Relaxed structures: CaB2H8

In CaB2H8, one B atom in 8 was replaced by Al, Ge or Hg. All runs used one cell of 44 atoms, in which the atoms and the lattice relaxed.

CaB2H8 (P42/m), relaxed in HSE06 (VASP):
{"group": "P4_2/m", "cell": {"a": 6.814, "c": 4.365}, "sites": [["B", "4j", 0.1835, 0.2893, 0], ["Ca", "2d", 0, 0.5, 0.5], ["H", "4j", 0.0093, 0.3308, 0], ["H", "4j", 0.1111, 0.8162, 0.5], ["H", "8k", 0.267, 0.3546, 0.2258]]}

Al substituting for B in CaB2H8 (P42/m), 1 in 8, relaxed in HSE06 (VASP):
44
Lattice="6.7197 -0.228 4.4263 -0.2248 7.3093 4.4263 0.2248 -7.3093 4.4263" pbc="T T T"
H 1.934 0.828 2.189
H 2.435 -2.038 3.525
H 1.844 3.133 3.532
H 2.21 -0.157 4.251
H 0.731 -1.397 4.375
B 1.946 -1.338 4.407
B 4.769 1.077 4.405
H 0.506 5.912 4.43
H 4.618 -0.119 4.613
H 2.068 -4.177 5.273
H 4.254 1.762 5.282
H 2.21 5.271 5.28
H 2.374 -1.766 5.465
H 4.849 -3.179 5.632
H 1.671 2.601 5.627
Al 1.697 -4.97 6.616
B 5.308 -2.62 6.616
H 6.539 -2.639 6.616
H 5.01 -1.441 6.616
Ca 3.196 0.072 6.616
H 1.069 0.953 6.616
B 1.101 2.175 6.616
H 6.565 2.208 6.616
Ca 3.409 6.797 6.616
H 4.849 -3.179 7.6
H 1.671 2.601 7.604
H 4.799 4.677 7.604
H 4.493 -5.889 7.771
H 2.374 -1.766 7.767
H 4.254 1.762 7.95
H 4.618 -0.119 8.618
H 6.199 -6.075 8.804
Ca 6.762 -3.841 8.756
B 1.946 -1.338 8.824
B 4.769 1.077 8.827
H 5.974 1.234 8.854
Ca 6.537 3.468 8.902
H 2.21 -0.157 8.981
H 4.268 1.42 9.886
H 5.024 -2.632 10.054
H 6.78 -2.78 11.042
B 5.667 -2.291 11.042
H 5.847 -1.086 11.042
H 6.638 2.264 11.042

Al substituting for B in CaB2H8 (P42/m), 1 in 8, relaxed in PBEsol (GPAW):
44
Lattice="6.4379 -0.3114 4.3275 -0.3111 7.1502 4.3275 0.3111 -7.1502 4.3275" pbc="T T T"
H 1.833 0.763 2.141
H 2.177 -2.072 3.437
H 1.879 3.087 3.517
H 2.112 -0.14 4.106
H 0.526 -1.25 4.273
B 1.749 -1.295 4.305
B 4.67 0.984 4.3
H 0.215 5.9 4.335
H 4.427 -0.196 4.55
H 2.19 -4.064 5.092
H 4.217 1.747 5.164
H 1.866 5.078 5.171
H 2.152 -1.734 5.38
H 4.581 -3.232 5.475
H 1.752 2.288 5.465
Al 1.823 -4.829 6.468
B 5.036 -2.665 6.468
H 6.275 -2.655 6.468
H 4.715 -1.483 6.468
Ca 3.001 0.131 6.468
H 0.812 0.799 6.468
B 1.101 1.996 6.468
H 6.306 2.15 6.468
H 0.014 2.57 6.468
Ca 3.161 6.574 6.468
H 4.581 -3.232 7.461
H 1.752 2.288 7.472
H 4.43 4.544 7.466
H 4.498 -5.801 7.553
H 2.152 -1.734 7.556
H 4.217 1.747 7.773
H 4.427 -0.196 8.387
H 6.204 -6.108 8.592
Ca 6.53 -3.838 8.585
B 1.749 -1.295 8.631
B 4.67 0.984 8.636
H 5.893 1.042 8.672
Ca 6.218 3.312 8.679
H 2.112 -0.14 8.83
H 4.187 1.349 9.711
H 4.741 -2.606 9.797
H 6.499 -2.844 10.796
B 5.406 -2.299 10.796
H 5.656 -1.098 10.796

Al substituting for B in CaB2H8 (P42/m), 1 in 8, relaxed in r2SCAN (VASP):
44
Lattice="6.5513 -0.2929 4.432 -0.293 7.2152 4.432 0.293 -7.2152 4.432" pbc="T T T"
H 1.879 0.789 2.192
H 2.245 -2.041 3.549
H 1.83 3.078 3.543
H 2.143 -0.14 4.239
H 0.588 -1.285 4.391
B 1.802 -1.293 4.42
B 4.738 0.993 4.391
H 0.295 5.93 4.426
H 4.509 -0.182 4.627
H 4.259 1.732 5.248
H 2.123 -4.137 5.274
H 1.952 5.174 5.268
H 2.212 -1.725 5.483
H 4.701 -3.205 5.637
H 1.739 2.417 5.631
Al 1.747 -4.91 6.624
H 6.382 -2.657 6.624
B 5.152 -2.644 6.624
H 4.844 -1.468 6.624
Ca 3.097 0.112 6.624
H 0.929 0.867 6.624
B 1.122 2.073 6.624
H 6.387 2.131 6.624
H -0.001 2.552 6.624
Ca 3.231 6.647 6.624
H 4.701 -3.205 7.611
H 1.739 2.417 7.618
H 4.559 4.572 7.614
H 4.559 -5.872 7.753
H 2.212 -1.725 7.766
H 4.259 1.732 8.001
H 4.509 -0.182 8.622
H 6.242 -6.131 8.801
Ca 6.633 -3.854 8.773
B 1.802 -1.293 8.828
B 4.738 0.993 8.858
H 5.949 1.084 8.88
Ca 6.34 3.361 8.908
H 2.143 -0.14 9.009
H 4.266 1.343 9.928
H 4.852 -2.643 10.066
H 6.595 -2.848 11.056
B 5.505 -2.324 11.056
H 5.72 -1.126 11.056

Ge substituting for B in CaB2H8 (P42/m), 1 in 8, spin-polarized, relaxed in HSE06 (VASP) (doubtful: two programs disagree under PBEsol):
44
Lattice="6.6953 -0.2384 4.4437 -0.2281 7.0894 4.4437 0.2281 -7.0894 4.4437" pbc="T T T"
H 1.266 0.351 2.198
H 0 2.241 2.198
H 2.34 -1.938 3.539
H 1.801 2.934 3.472
H 0.474 5.789 4.312
H 2.205 -0.09 4.363
B 4.871 1.046 4.431
H 0.702 -1.3 4.528
B 1.917 -1.275 4.479
H 4.58 -0.133 4.526
H 4.388 1.713 5.343
H 2.112 5.152 5.301
H 2.029 -4.155 5.368
H 2.399 -1.756 5.492
H 4.825 -2.913 5.658
H 1.693 2.615 5.651
Ge 1.796 -5.071 6.642
H 6.559 -2.543 6.642
B 5.338 -2.406 6.642
H 5.189 -1.201 6.642
Ca 3.261 0.05 6.642
H 1.156 0.941 6.642
B 1.143 2.161 6.642
H -0.052 2.425 6.642
Ca 3.219 6.766 6.642
H 4.825 -2.913 7.626
H 1.693 2.615 7.633
H 4.641 4.328 7.629
H 4.689 -5.559 7.83
H 2.399 -1.756 7.791
H 4.388 1.713 7.94
Ca 6.677 -3.73 8.782
B 1.917 -1.275 8.805
H 4.58 -0.133 8.757
H 6.087 1.08 8.804
H 6.315 -6.01 8.923
H 2.205 -0.09 8.92
B 4.871 1.046 8.852
Ca 6.449 3.36 8.945
H 4.461 1.531 9.898
H 4.869 -2.762 10.099
H 6.631 -2.796 11.086
B 5.481 -2.376 11.086
H 5.603 -1.163 11.086

Ge substituting for B in CaB2H8 (P42/m), 1 in 8, spin-polarized, relaxed in PBEsol (GPAW) (doubtful: two programs disagree under PBEsol):
44
Lattice="6.452 -0.2873 4.3432 -0.2791 6.8848 4.3432 0.2791 -6.8848 4.3432" pbc="T T T"
H 1.167 0.333 2.148
H -0.001 2.291 2.148
H 2.123 -1.972 3.442
H 1.841 2.848 3.467
H 2.145 -0.072 4.21
B 4.776 0.957 4.325
H 0.239 5.747 4.274
B 1.738 -1.227 4.355
H 0.518 -1.138 4.366
H 4.409 -0.204 4.449
H 2.12 -4.036 5.173
H 4.332 1.69 5.223
H 1.844 4.912 5.198
H 2.152 -1.722 5.406
H 4.554 -2.894 5.495
H 1.794 2.279 5.487
Ge 1.863 -4.922 6.492
H 6.303 -2.545 6.492
B 5.075 -2.395 6.492
H 4.971 -1.176 6.492
Ca 3.09 0.095 6.492
H 0.91 0.746 6.492
B 1.155 1.951 6.492
H 0.044 2.473 6.492
Ca 3.081 6.483 6.492
H 4.554 -2.894 7.488
H 1.794 2.279 7.496
H 4.361 4.283 7.489
H 4.677 -5.43 7.602
H 2.152 -1.722 7.577
H 4.332 1.69 7.76
H 4.409 -0.204 8.534
Ca 6.479 -3.67 8.602
B 1.738 -1.227 8.629
H 6 0.921 8.605
H 6.279 -5.963 8.722
B 4.776 0.957 8.659
Ca 6.2 3.215 8.725
H 2.145 -0.072 8.773
H 4.398 1.454 9.724
H 4.64 -2.602 9.837
H 6.403 -2.789 10.835
B 5.29 -2.272 10.835
H 5.526 -1.068 10.835

Ge substituting for B in CaB2H8 (P42/m), 1 in 8, spin-polarized, relaxed in r2SCAN (VASP) (doubtful: two programs disagree under PBEsol):
44
Lattice="6.547 -0.2792 4.4369 -0.2695 6.997 4.4369 0.2695 -6.997 4.4369" pbc="T T T"
H 1.186 0.358 2.195
H 0.004 2.286 2.195
H 2.193 -1.954 3.546
H 1.809 2.878 3.485
H 2.161 -0.083 4.323
H 0.31 5.801 4.345
B 4.834 0.978 4.418
H 0.58 -1.196 4.481
B 1.792 -1.239 4.462
H 4.485 -0.18 4.531
H 2.079 -4.119 5.342
H 4.376 1.684 5.316
H 1.923 5.043 5.28
H 2.227 -1.719 5.498
H 4.667 -2.934 5.644
H 1.78 2.38 5.637
Ge 1.83 -5.007 6.632
H 6.391 -2.558 6.632
B 5.17 -2.425 6.632
H 5.021 -1.221 6.632
Ca 3.148 0.095 6.632
H 0.976 0.821 6.632
B 1.165 2.026 6.632
H 0.042 2.5 6.632
Ca 3.118 6.626 6.632
H 4.667 -2.934 7.619
H 1.78 2.38 7.627
H 4.462 4.326 7.622
H 4.72 -5.53 7.801
H 2.227 -1.719 7.765
H 4.376 1.684 7.947
H 4.485 -0.18 8.732
Ca 6.567 -3.716 8.779
B 1.792 -1.239 8.801
B 4.834 0.978 8.845
H 6.048 0.974 8.793
H 6.318 -6.023 8.907
H 2.161 -0.083 8.94
Ca 6.297 3.281 8.921
H 4.45 1.467 9.899
H 4.732 -2.671 10.078
H 6.479 -2.811 11.068
B 5.363 -2.323 11.068
H 5.554 -1.122 11.068
